Relaxed structures: Fe4Si3Ge3

A uniaxial stress strained Fe4Si3Ge3 along [001]. Positive strain is tensile. Indices refer to the conventional cell of the ordered crystal (C222). On the tetragonal axes of the simpler crystal in which Si and Ge aren't told apart, [001] is of the type <001>. The atoms and the rest of the lattice relaxed, so that the only stress is the imposed one.

Fe4Si3Ge3 (C222), -1.5% uniaxial strain along [001], relaxed in r2SCAN (VASP):
{"group": "C222", "cell": {"a": 7.629, "b": 7.669, "c": 8.504}, "sites": [["Fe", "2a", 0, 0, 0], ["Fe", "2d", 0, 0, 0.5], ["Fe", "4j", 0, 0.5, 0.2471], ["Fe", "4k", 0.25, 0.25, 0.1261], ["Fe", "4k", 0.25, 0.25, 0.6178], ["Ge", "4f", 0.1758, 0.5, 0.5], ["Ge", "8l", 0.2149, 0.0652, 0.8331], ["Si", "4g", 0, 0.3254, 0], ["Si", "8l", 0.07, 0.2225, 0.3416]]}

Fe4Si3Ge3 (C222), -1.5% uniaxial strain along [001], relaxed in PBEsol (VASP):
{"group": "C222", "cell": {"a": 7.618, "b": 7.651, "c": 8.49}, "sites": [["Fe", "2a", 0, 0, 0], ["Fe", "2d", 0, 0, 0.5], ["Fe", "4j", 0, 0.5, 0.2473], ["Fe", "4k", 0.25, 0.25, 0.1248], ["Fe", "4k", 0.25, 0.25, 0.6181], ["Ge", "4f", 0.1758, 0.5, 0.5], ["Ge", "8l", 0.215, 0.065, 0.8332], ["Si", "4g", 0, 0.3253, 0], ["Si", "8l", 0.0679, 0.2213, 0.3393]]}

Fe4Si3Ge3 (C222), -0.75% uniaxial strain along [001], relaxed in r2SCAN (VASP):
{"group": "C222", "cell": {"a": 7.616, "b": 7.654, "c": 8.569}, "sites": [["Fe", "2a", 0, 0, 0], ["Fe", "2d", 0, 0, 0.5], ["Fe", "4j", 0, 0.5, 0.2472], ["Fe", "4k", 0.25, 0.25, 0.127], ["Fe", "4k", 0.25, 0.25, 0.6188], ["Ge", "4f", 0.1761, 0.5, 0.5], ["Ge", "8l", 0.2145, 0.0649, 0.833], ["Si", "4g", 0, 0.3251, 0], ["Si", "8l", 0.0695, 0.2223, 0.3413]]}

Fe4Si3Ge3 (C222), -0.75% uniaxial strain along [001], relaxed in PBEsol (VASP):
{"group": "C222", "cell": {"a": 7.604, "b": 7.635, "c": 8.555}, "sites": [["Fe", "2a", 0, 0, 0], ["Fe", "2d", 0, 0, 0.5], ["Fe", "4j", 0, 0.5, 0.2474], ["Fe", "4k", 0.25, 0.25, 0.1257], ["Fe", "4k", 0.25, 0.25, 0.6191], ["Ge", "4f", 0.1761, 0.5, 0.5], ["Ge", "8l", 0.2147, 0.0648, 0.833], ["Si", "4g", 0, 0.325, 0], ["Si", "8l", 0.0675, 0.221, 0.3391]]}

Fe4Si3Ge3 (C222), +0.75% uniaxial strain along [001], relaxed in r2SCAN (VASP):
{"group": "C222", "cell": {"a": 7.591, "b": 7.626, "c": 8.698}, "sites": [["Fe", "2a", 0, 0, 0], ["Fe", "2d", 0, 0, 0.5], ["Fe", "4j", 0, 0.5, 0.2472], ["Fe", "4k", 0.25, 0.25, 0.1288], ["Fe", "4k", 0.25, 0.25, 0.6208], ["Ge", "4f", 0.1767, 0.5, 0.5], ["Ge", "8l", 0.214, 0.0644, 0.8329], ["Si", "4g", 0, 0.3245, 0], ["Si", "8l", 0.0684, 0.2217, 0.3407]]}

Fe4Si3Ge3 (C222), +0.75% uniaxial strain along [001], relaxed in PBEsol (VASP):
{"group": "C222", "cell": {"a": 7.577, "b": 7.606, "c": 8.684}, "sites": [["Fe", "2a", 0, 0, 0], ["Fe", "2d", 0, 0, 0.5], ["Fe", "4j", 0, 0.5, 0.2475], ["Fe", "4k", 0.25, 0.25, 0.1275], ["Fe", "4k", 0.25, 0.25, 0.621], ["Ge", "4f", 0.1766, 0.5, 0.5], ["Ge", "8l", 0.214, 0.0643, 0.8328], ["Si", "4g", 0, 0.3245, 0], ["Si", "8l", 0.0667, 0.2205, 0.3387]]}

Fe4Si3Ge3 (C222), +1.5% uniaxial strain along [001], relaxed in r2SCAN (VASP):
{"group": "C222", "cell": {"a": 7.58, "b": 7.612, "c": 8.763}, "sites": [["Fe", "2a", 0, 0, 0], ["Fe", "2d", 0, 0, 0.5], ["Fe", "4j", 0, 0.5, 0.2473], ["Fe", "4k", 0.25, 0.25, 0.1296], ["Fe", "4k", 0.25, 0.25, 0.6219], ["Ge", "4f", 0.177, 0.5, 0.5], ["Ge", "8l", 0.2137, 0.0641, 0.8328], ["Si", "4g", 0, 0.3242, 0], ["Si", "8l", 0.0678, 0.2214, 0.3403]]}

Fe4Si3Ge3 (C222), +1.5% uniaxial strain along [001], relaxed in PBEsol (VASP):
{"group": "C222", "cell": {"a": 7.564, "b": 7.591, "c": 8.748}, "sites": [["Fe", "2a", 0, 0, 0], ["Fe", "2d", 0, 0, 0.5], ["Fe", "4j", 0, 0.5, 0.2475], ["Fe", "4k", 0.25, 0.25, 0.1283], ["Fe", "4k", 0.25, 0.25, 0.622], ["Ge", "4f", 0.1769, 0.5, 0.5], ["Ge", "8l", 0.2137, 0.0641, 0.8327], ["Si", "4g", 0, 0.3242, 0], ["Si", "8l", 0.0662, 0.2202, 0.3384]]}

Fe4Si3Ge3 (C222), +1.5% uniaxial strain along [001], other dimensions held, relaxed in r2SCAN (VASP):
{"group": "C222", "cell": {"a": 7.603, "b": 7.64, "c": 8.763}, "sites": [["Fe", "2a", 0, 0, 0], ["Fe", "2d", 0, 0, 0.5], ["Fe", "4j", 0, 0.5, 0.2473], ["Fe", "4k", 0.25, 0.25, 0.1296], ["Fe", "4k", 0.25, 0.25, 0.6216], ["Ge", "4f", 0.1771, 0.5, 0.5], ["Ge", "8l", 0.2139, 0.0639, 0.8328], ["Si", "4g", 0, 0.3241, 0], ["Si", "8l", 0.0678, 0.2216, 0.3405]]}

Fe4Si3Ge3 (C222), +1.5% uniaxial strain along [001], other dimensions held, relaxed in PBEsol (VASP):
{"group": "C222", "cell": {"a": 7.59, "b": 7.62, "c": 8.748}, "sites": [["Fe", "2a", 0, 0, 0], ["Fe", "2d", 0, 0, 0.5], ["Fe", "4j", 0, 0.5, 0.2475], ["Fe", "4k", 0.25, 0.25, 0.1283], ["Fe", "4k", 0.25, 0.25, 0.6218], ["Ge", "4f", 0.177, 0.5, 0.5], ["Ge", "8l", 0.2139, 0.0638, 0.8327], ["Si", "4g", 0, 0.3241, 0], ["Si", "8l", 0.0661, 0.2204, 0.3385]]}
